Relaxed structures: Ga2PAs

Superlattices of Ga2PAs and Ga2PSb were built with (100) interfaces. Each has n planes of As and then n of Sb, and n was varied. Indices refer to the conventional cell of the ordered crystal (Cm). On the hexagonal axes of the simpler crystal in which P and As aren't told apart, (100) is of the type {0001}. Each stands free: its atoms and lattice relaxed, so the two kinds of layer share one in-plane lattice. The two pure crystals are given unstrained, in the same structure.

Ga4P2SbAs (Cm), 1 + 1 superlattice, relaxed in PBEsol (VASP):
{"group": "Cm", "cell": {"a": 14.849, "b": 3.992, "c": 6.91, "beta": 117.64}, "sites": [["As", "2a", 0.3072, 0, 0.6384], ["Ga", "2a", 0, 0, 0.3174], ["Ga", "2a", 0.2458, 0.5, 0.4019], ["Ga", "2a", 0.2617, 0, 0.938], ["Ga", "2a", 0.4923, 0, 0.8439], ["P", "2a", 0.0611, 0.5, 0.2251], ["P", "2a", 0.3185, 0.5, 0.1521], ["Sb", "2a", 0.0654, 0, 0.7353]]}

Ga2PSb (Cm), relaxed in PBEsol (VASP):
{"group": "Cm", "cell": {"a": 15.087, "b": 4.072, "c": 7.049, "beta": 117.34}, "sites": [["Ga", "2a", 0.0011, 0.5, 0.8521], ["Ga", "2a", 0.2383, 0.5, 0.3822], ["Ga", "2a", 0.2622, 0, 0.9489], ["Ga", "2a", 0.4984, 0.5, 0.3192], ["P", "2a", 0.0577, 0.5, 0.2231], ["P", "2a", 0.3173, 0.5, 0.1528], ["Sb", "2a", 0.0687, 0, 0.7383], ["Sb", "2a", 0.3082, 0, 0.6355]]}
